Relaxed structures: CuHg2InS4

In CuHg2InS4, every Cu atom was replaced by Li, Ag or Au. Each began in the structure of CuHg2InS4, and the atoms and the lattice relaxed within its symmetry.

CuHg2InS4 (Pmn21), relaxed in PBEsol:
{"group": "Pmn2_1", "cell": {"a": 7.966, "b": 6.993, "c": 6.593}, "sites": [["Cu", "2a", 0, 0.837, 0.0006], ["Hg", "4b", 0.2492, 0.6685, 0.5064], ["In", "2a", 0, 0.1625, 0.5025], ["S", "2a", 0, 0.139, 0.8792], ["S", "2a", 0, 0.8398, 0.3455], ["S", "4b", 0.2339, 0.6793, 0.893]]}

LiHg2InS4 (Pmn21), relaxed in PBEsol:
{"group": "Pmn2_1", "cell": {"a": 8.186, "b": 7.013, "c": 6.644}, "sites": [["Hg", "4b", 0.2486, 0.6724, 0.5049], ["In", "2a", 0, 0.1707, 0.5025], ["Li", "2a", 0, 0.8337, 0.0003], ["S", "2a", 0, 0.1557, 0.8742], ["S", "2a", 0, 0.8433, 0.3642], ["S", "4b", 0.2464, 0.673, 0.8877]]}

AgHg2InS4 (Pmn21), relaxed in PBEsol:
{"group": "Pmn2_1", "cell": {"a": 8.241, "b": 7.1, "c": 6.73}, "sites": [["Ag", "2a", 0, 0.8409, 0.0029], ["Hg", "4b", 0.248, 0.6676, 0.5045], ["In", "2a", 0, 0.1716, 0.5019], ["S", "2a", 0, 0.169, 0.8706], ["S", "2a", 0, 0.8433, 0.3752], ["S", "4b", 0.2491, 0.6721, 0.8835]]}

AuHg2InS4 (Pmn21), relaxed in PBEsol:
{"group": "Pmn2_1", "cell": {"a": 8.349, "b": 7.041, "c": 6.66}, "sites": [["Au", "2a", 0, 0.9405, 0.0678], ["Hg", "4b", 0.2401, 0.3719, 0.0063], ["In", "2a", 0, 0.1491, 0.4671], ["S", "2a", 0, 0.1955, 0.8468], ["S", "2a", 0, 0.8031, 0.3837], ["S", "4b", 0.2399, 0.7038, 0.8742]]}
